Relaxed structures: Ga2Al3N5

In Ga2Al3N5, every Ga atom was replaced by B or In. Each began in the structure of Ga2Al3N5, and the atoms and the lattice relaxed within its symmetry.

B2Al3N5 (R3m), relaxed in PBEsol (VASP):
{"group": "R3m", "cell": {"a": 2.903, "c": 35.623}, "sites": [["Al", "3a", 0, 0, 0.1973], ["Al", "3a", 0, 0, 0.4003], ["Al", "3a", 0, 0, 0.6032], ["B", "3a", 0, 0, 0.7964], ["B", "3a", 0, 0, 0.9994], ["N", "3a", 0, 0, 0.1444], ["N", "3a", 0, 0, 0.3474], ["N", "3a", 0, 0, 0.5511], ["N", "3a", 0, 0, 0.7537], ["N", "3a", 0, 0, 0.9567]]}

In2Al3N5 (R3m), held on the lattice of Ga2Al3N5, relaxed in PBEsol (VASP):
{"group": "R3m", "cell": {"a": 3.13, "c": 38.317}, "sites": [["Al", "3a", 0, 0, 0.2031], ["Al", "3a", 0, 0, 0.4004], ["Al", "3a", 0, 0, 0.5973], ["In", "3a", 0, 0, 0.8005], ["In", "3a", 0, 0, 0.9977], ["N", "3a", 0, 0, 0.1567], ["N", "3a", 0, 0, 0.3539], ["N", "3a", 0, 0, 0.5501], ["N", "3a", 0, 0, 0.7465], ["N", "3a", 0, 0, 0.9438]]}
